Relaxed structures: AgGaSe2

In AgGaSe2, one Se atom in 16 was replaced by P or Cl. All runs used one cell of 32 atoms, in which the atoms and the lattice relaxed.

AgGaSe2 (I-42d), relaxed in r2SCAN0:
{"group": "I-42d", "cell": {"a": 6.014, "c": 10.914}, "sites": [["Ag", "4a", 0, 0, 0], ["Ga", "4b", 0, 0, 0.5], ["Se", "8d", 0.2144, 0.25, 0.625]]}

P substituting for Se in AgGaSe2 (I-42d), 1 in 16, spin-polarized, relaxed in r2SCAN:
32
Lattice="-5.9479 6.0386 0.0376 -5.9479 -6.0386 0.0376 -0.0713 6.0386 10.9675" pbc="T T T"
Se -4.358 -1.465 1.285
Se -7.635 1.537 1.435
Se -1.665 1.496 1.397
Se -4.254 4.51 1.4
Ga -3.027 0.006 2.717
Ag -5.901 -3.003 2.774
Ga -8.919 -0.01 2.799
Ag -5.947 3.061 2.804
Se -4.488 1.306 4.141
Se -7.511 4.709 4.147
Se -7.413 -1.329 4.172
Se -10.436 1.283 4.179
Ag -9.022 3.036 5.545
Ag -3.028 3.061 5.478
Ga -6.004 6.029 5.52
Ga -5.949 0.006 5.565
Se -7.311 1.496 6.885
Se -4.721 4.51 6.882
Se -7.289 7.576 6.885
Se -10.565 4.573 7.034
Ag -3.062 6.062 8.246
Ga -6.069 3.037 8.289
Ga -5.982 9.064 8.288
Ag -8.748 5.982 8.483
Se -4.499 1.683 9.57
P -7.497 4.267 9.644
Se -1.549 4.342 9.606
Se -4.547 7.722 9.679
Ag -6.246 5.982 10.804
Ga -8.925 3.037 10.998
Ga -3.064 3.026 10.962
Ag -11.932 6.062 11.041

P substituting for Se in AgGaSe2 (I-42d), 1 in 16, spin-polarized, relaxed in PBEsol:
32
Lattice="-5.8731 5.9315 0.0256 -5.8731 -5.9315 0.0256 -0.0479 5.9315 11.0449" pbc="T T T"
Ag -11.704 0.017 0.055
Se -4.326 -1.454 1.312
Se -7.498 1.501 1.419
Se -1.608 1.475 1.385
Se -4.244 4.421 1.402
Ga -2.971 0.005 2.732
Ag -5.844 -2.962 2.774
Ga -8.812 -0.012 2.796
Ag -5.88 2.986 2.806
Se -7.322 -1.344 4.182
Se -10.296 1.313 4.187
Se -4.423 1.322 4.161
Se -7.397 4.587 4.166
Ag -2.966 2.986 5.516
Ga -5.874 0.005 5.59
Ag -8.875 2.97 5.573
Ga -5.906 5.919 5.552
Se -7.237 1.475 6.938
Se -4.601 4.421 6.921
Se -7.22 7.433 6.929
Se -10.392 4.477 7.036
Ag -3.014 5.949 8.292
Ga -5.892 8.9 8.338
Ga -5.99 3.012 8.363
Ag -8.672 5.88 8.474
Se -4.431 1.619 9.63
P -7.383 4.28 9.696
Se -1.51 4.314 9.671
Se -4.463 7.55 9.737
Ag -6.094 5.88 10.919
Ga -8.777 3.012 11.029
Ga -3.002 2.968 11.029

P substituting for Se in AgGaSe2 (I-42d), 1 in 16, spin-polarized, relaxed in r2SCAN+D3(BJ)-ATM:
32
Lattice="-5.9198 6.0229 0.045 -5.9198 -6.0229 0.045 -0.0851 6.0229 10.9026" pbc="T T T"
Se -4.348 -1.45 1.264
Se -7.595 1.543 1.447
Se -1.652 1.495 1.405
Se -4.237 4.503 1.387
Ga -3.017 0.001 2.701
Ag -5.849 -2.987 2.765
Ga -8.873 -0.013 2.793
Ag -5.905 3.065 2.802
Se -4.472 1.295 4.122
Se -7.487 4.684 4.134
Se -7.377 -1.339 4.156
Se -10.392 1.268 4.167
Ag -3.039 3.065 5.443
Ga -5.927 0.001 5.544
Ag -9.015 3.036 5.524
Ga -5.991 6.01 5.497
Se -7.292 1.495 6.839
Se -7.268 7.566 6.842
Se -4.706 4.503 6.857
Se -10.515 4.573 7.025
Ga -6.047 3.019 8.242
Ag -3.046 6.056 8.205
Ga -5.961 9.041 8.246
Ag -8.683 5.975 8.456
Se -4.485 1.666 9.515
P -7.474 4.232 9.596
Se -1.554 4.328 9.551
Se -4.544 7.689 9.632
Ag -6.266 5.975 10.736
Ag -5.982 0.033 10.942
Ga -8.902 3.019 10.95
Ga -3.068 3.018 10.901

P substituting for Se in AgGaSe2 (I-42d), 1 in 16, spin-polarized, relaxed in r2SCAN0:
32
Lattice="-5.9356 6.0469 0.0466 -5.9356 -6.0469 0.0466 -0.0883 6.0469 10.8919" pbc="T T T"
Se -4.349 -1.449 1.261
Se -7.642 1.547 1.448
Se -1.68 1.492 1.403
Se -4.228 4.521 1.394
Ga -3.035 -0.001 2.701
Ag -5.88 -2.996 2.762
Ga -8.899 -0.008 2.799
Ag -5.928 3.074 2.799
Se -4.485 1.283 4.119
Se -7.506 4.729 4.129
Se -7.399 -1.318 4.157
Se -10.42 1.262 4.166
Ag -3.042 3.074 5.44
Ga -5.935 -0.001 5.538
Ag -9.025 3.051 5.524
Ga -6.006 6.039 5.486
Se -7.29 1.492 6.835
Se -4.742 4.521 6.845
Se -7.264 7.594 6.837
Se -10.557 4.598 7.025
Ga -6.049 3.014 8.218
Ag -3.053 6.067 8.199
Ga -5.977 9.083 8.228
Ag -8.7 6.023 8.471
Se -4.504 1.697 9.524
Se -1.561 4.316 9.542
P -7.497 4.212 9.589
Se -4.554 7.744 9.607
Ag -6.293 6.023 10.706
Ag -6.005 0.02 10.932
Ga -3.081 3.037 10.902
Ga -8.944 3.014 10.959

P substituting for Se in AgGaSe2 (I-42d), 1 in 16, spin-polarized, relaxed in HSE06:
32
Lattice="-5.9604 6.051 0.038 -5.9604 -6.051 0.038 -0.0717 6.051 11.0393" pbc="T T T"
Ag -11.889 0.012 0.075
Se -4.364 -1.471 1.299
Se -7.662 1.535 1.441
Se -1.679 1.494 1.4
Se -4.258 4.518 1.414
Ga -3.038 0.007 2.736
Ag -5.933 -3.009 2.791
Ga -8.942 -0.006 2.822
Ag -5.968 3.062 2.817
Se -7.432 -1.32 4.203
Se -10.458 1.289 4.206
Se -4.497 1.306 4.168
Se -7.523 4.731 4.171
Ag -3.026 3.062 5.52
Ga -5.956 0.007 5.6
Ag -9.022 3.042 5.583
Ga -6.013 6.045 5.552
Se -7.315 1.494 6.936
Se -4.736 4.518 6.922
Se -7.293 7.586 6.934
Se -10.591 4.58 7.075
Ga -6.073 3.039 8.336
Ag -3.066 6.063 8.299
Ga -5.994 9.085 8.337
Ag -8.782 6.01 8.531
Se -4.516 1.698 9.647
P -7.513 4.271 9.707
Se -1.553 4.339 9.669
Se -4.55 7.749 9.729
Ag -6.245 6.01 10.883
Ga -3.072 3.034 11.039
Ga -8.953 3.039 11.078

Cl substituting for Se in AgGaSe2 (I-42d), 1 in 16, relaxed in r2SCAN:
32
Lattice="-6.0326 6.0097 0.0316 -6.0326 -6.0097 0.0316 -0.0595 6.0097 11.1456" pbc="T T T"
Ag -0.098 0.034 0.005
Ag -5.925 0.159 0.143
Ga -9.038 2.989 0.051
Ga -3.143 3.016 0.117
Se -4.341 -1.524 1.393
Se -7.768 1.459 1.444
Se -1.75 1.516 1.424
Se -4.434 4.567 1.457
Ag -6.057 -2.987 2.797
Ga -3.031 -0.024 2.814
Ag -6.055 2.965 2.819
Ga -9.093 -0.003 2.878
Se -7.575 -1.341 4.216
Se -4.547 1.275 4.203
Se -10.579 1.35 4.235
Se -7.551 4.669 4.222
Ga -6.062 -0.024 5.593
Ag -9.069 3.023 5.641
Ag -3.038 2.965 5.587
Ga -6.033 6.006 5.561
Se -4.659 4.567 6.95
Se -7.344 1.516 6.982
Se -10.785 4.486 7.045
Se -7.358 7.469 6.994
Ga -5.951 3.016 8.29
Ag -9.201 6.168 8.295
Ag -2.963 6.044 8.37
Ga -6.088 8.999 8.387
Se -4.544 7.698 9.724
Se -4.609 1.688 9.828
Cl -7.593 4.13 9.792
Se -1.56 4.275 9.76

Cl substituting for Se in AgGaSe2 (I-42d), 1 in 16, relaxed in PBEsol:
32
Lattice="-5.9421 5.9199 0.0286 -5.9421 -5.9199 0.0286 -0.0525 5.9199 11.2152" pbc="T T T"
Ga -2.982 -2.956 0.019
Ag -0.098 0.01 0.024
Ga -3.076 2.958 0.099
Ag -5.805 0.222 0.167
Se -4.347 -1.495 1.412
Se -7.641 1.441 1.444
Se -1.675 1.496 1.435
Se -4.393 4.474 1.452
Ag -5.967 -2.952 2.844
Ga -3.001 -0.015 2.823
Ag -5.974 2.908 2.811
Ga -8.949 -0.026 2.891
Se -4.476 1.317 4.227
Se -7.441 4.558 4.219
Se -7.454 -1.362 4.264
Se -10.418 1.344 4.256
Ga -5.951 -0.015 5.631
Ag -2.979 2.908 5.643
Ag -8.928 2.968 5.639
Ga -5.946 5.894 5.592
Se -7.278 1.496 7.019
Se -4.559 4.474 7.002
Se -7.254 7.361 7.039
Se -10.548 4.425 7.071
Ag -9.09 6.142 8.316
Ga -5.876 2.958 8.355
Ag -2.913 5.929 8.402
Ga -5.971 8.884 8.435
Cl -7.474 4.115 9.849
Se -1.532 4.252 9.82
Se -4.445 7.541 9.767
Se -4.56 1.621 9.902

Cl substituting for Se in AgGaSe2 (I-42d), 1 in 16, relaxed in r2SCAN+D3(BJ)-ATM:
32
Lattice="-6.0056 5.9767 0.0479 -6.0056 -5.9767 0.0479 -0.0895 5.9767 11.0831" pbc="T T T"
Ag -5.968 0.1 0.1
Ga -8.996 2.96 0.075
Ga -3.158 3.023 0.132
Se -4.326 -1.513 1.372
Se -1.763 1.526 1.431
Se -7.729 1.441 1.462
Se -4.457 4.564 1.462
Ag -6.025 -2.953 2.782
Ga -3.025 -0.029 2.801
Ag -6.028 2.948 2.829
Ga -9.068 0 2.889
Se -7.554 -1.343 4.21
Se -4.538 1.253 4.192
Se -10.543 1.355 4.24
Se -7.527 4.634 4.222
Ga -6.013 5.976 5.543
Ga -6.05 -0.029 5.583
Ag -3.047 2.948 5.556
Ag -9.056 3.024 5.65
Se -4.618 4.564 6.922
Se -7.312 1.526 6.954
Se -7.352 7.418 6.97
Se -10.755 4.463 7.06
Ga -5.917 3.023 8.252
Ag -9.113 6.077 8.332
Ag -2.936 6.052 8.349
Ga -6.085 8.937 8.357
Se -1.58 4.241 9.71
Se -4.565 7.634 9.698
Se -4.6 1.658 9.769
Cl -7.585 4.1 9.758
Ag -0.223 6.052 11.071

Cl substituting for Se in AgGaSe2 (I-42d), 1 in 16, relaxed in HSE06:
32
Lattice="-6.0504 6.0336 0.0248 -6.0504 -6.0336 0.0248 -0.0465 6.0336 11.2198" pbc="T T T"
Ag -0.074 0.019 0.013
Ga -9.061 3.01 0.04
Ga -3.142 3.011 0.113
Ag -5.903 0.203 0.189
Se -4.342 -1.53 1.409
Se -1.755 1.502 1.432
Se -7.795 1.483 1.452
Se -4.421 4.577 1.464
Ag -6.074 -3.016 2.805
Ga -3.035 -0.027 2.837
Ag -6.069 2.992 2.844
Ga -9.113 0 2.882
Se -7.587 -1.334 4.222
Se -4.555 1.275 4.226
Se -10.606 1.344 4.251
Se -7.574 4.7 4.255
Ga -6.076 -0.027 5.615
Ag -3.042 2.992 5.608
Ga -6.048 6.034 5.594
Ag -9.087 3.017 5.672
Se -7.355 1.502 7.02
Se -4.69 4.577 6.988
Se -7.366 7.517 7.025
Se -10.819 4.503 7.067
Ga -5.968 3.011 8.339
Ag -9.258 6.237 8.288
Ag -2.986 6.052 8.414
Ga -6.1 9.043 8.436
Cl -7.604 4.091 9.848
Se -1.553 4.297 9.823
Se -4.55 7.742 9.779
Se -4.607 1.709 9.893
